Crystal record: Ti2Cu (P21/m)

This crystal was modelled from V2Cu (P21/m) by replacing V by Ti.

Our DFT code relaxed the cell in r2SCAN, with our DFT code's soft PAW datasets, plane waves to 500 eV, Gaussian smearing of 0.1 eV. A copy was also relaxed with PBEsol (our DFT code).

Computing times, on virtual CPUs of a shared AMD EPYC server
Method | k-points | One run
r2SCAN (our DFT code) | 17×10×6 | 1.9 min on 1 CPU
PBEsol (our DFT code) | 17×10×6 | 69 s on 1 CPU
OFR2 (VASP) | 17×10×6 | not given
r2SCAN+SOC (our DFT code) | 17×10×6 | 1.8 min on 4 CPUs
One run is the wall time to compute the 6-atom cell from scratch, at fixed geometry with those k-points, plus any analysis of its bands, orbitals and charges, which differs between methods.

The cell's proportions changed by 23% as it relaxed. The density of states is a broadened average over interpolated bands, and can be 20% or more from the value at the Fermi level itself.

Property | r2SCAN | PBEsol
Formation energy (eV/atom) | −0.053 | −0.070
Volume per atom (Å³) | 15.07 | 14.66
Bulk modulus (GPa) | n/a | 132
Density of states at E_F (states/eV per atom) | 1.07 | 1.10
Shear modulus (GPa) | n/a | 36
Debye temperature from elasticity (K) | n/a | 336
Highest phonon at Γ (cm⁻¹) | 277 | 271

It has no band gap in r2SCAN, and the states at the Fermi level are mainly Ti d.

A sample of this composition has been made, with a cell that fits I4/mmm (quoted by Cheng et al., 2020).

At 0 K, r2SCAN finds no imaginary vibration at the zone centre. The machine-learned potential PET-MAD-S 1.6 relaxes the crystal into a higher symmetry, or very nearly so.

The crystal is monoclinic (P21/m). Its primitive cell in extended XYZ format, in Å:
6
Lattice="2.8307 0 -0.2464 0 4.3959 0 -1.209 0 7.3703" pbc="T T T"
Ti 0.198 1.099 1.422
Ti 1.423 3.297 5.702
Ti 1.648 1.099 3.918
Ti -0.027 3.297 3.206
Cu 0.172 1.099 6.493
Cu 1.45 3.297 0.631